Relaxed structures: MnCo2Al

In MnCo2Al, one Mn atom in 8 was replaced by Ga or Bi. All runs used one cell of 32 atoms, in which the atoms and the lattice relaxed.

Ga substituting for Mn in MnCo2Al (Fm-3m), 1 in 8, spin-polarized, relaxed in r2SCAN (VASP):
{"group": "Fm-3m", "cell": {"a": 11.363}, "sites": [["Al", "8c", 0.25, 0.25, 0.25], ["Al", "24e", 0, 0, 0.2536], ["Co", "32f", 0.1241, 0.1241, 0.1241], ["Co", "32f", 0.1252, 0.1252, 0.3748], ["Ga", "4a", 0, 0, 0], ["Mn", "4b", 0, 0, 0.5], ["Mn", "24d", 0, 0.25, 0.25]]}

Ga substituting for Mn in MnCo2Al (Fm-3m), 1 in 8, spin-polarized, relaxed in PBEsol (VASP):
{"group": "Fm-3m", "cell": {"a": 11.259}, "sites": [["Al", "8c", 0.25, 0.25, 0.25], ["Al", "24e", 0, 0, 0.2522], ["Co", "32f", 0.1255, 0.1255, 0.3745], ["Co", "32f", 0.1256, 0.1256, 0.1256], ["Ga", "4a", 0, 0, 0], ["Mn", "4b", 0, 0, 0.5], ["Mn", "24d", 0, 0.25, 0.25]]}

Bi substituting for Mn in MnCo2Al (Fm-3m), 1 in 8, spin-polarized, relaxed in r2SCAN (VASP):
{"group": "Fm-3m", "cell": {"a": 11.463}, "sites": [["Al", "8c", 0.25, 0.25, 0.25], ["Al", "24e", 0, 0, 0.2585], ["Bi", "4a", 0, 0, 0], ["Co", "32f", 0.1258, 0.1258, 0.3742], ["Co", "32f", 0.1281, 0.1281, 0.1281], ["Mn", "4b", 0, 0, 0.5], ["Mn", "24d", 0, 0.25, 0.25]]}

Bi substituting for Mn in MnCo2Al (Fm-3m), 1 in 8, spin-polarized, relaxed in PBEsol (VASP):
{"group": "Fm-3m", "cell": {"a": 11.381}, "sites": [["Al", "8c", 0.25, 0.25, 0.25], ["Al", "24e", 0, 0, 0.2583], ["Bi", "4a", 0, 0, 0], ["Co", "32f", 0.126, 0.126, 0.374], ["Co", "32f", 0.1287, 0.1287, 0.1287], ["Mn", "4b", 0, 0, 0.5], ["Mn", "24d", 0, 0.25, 0.25]]}
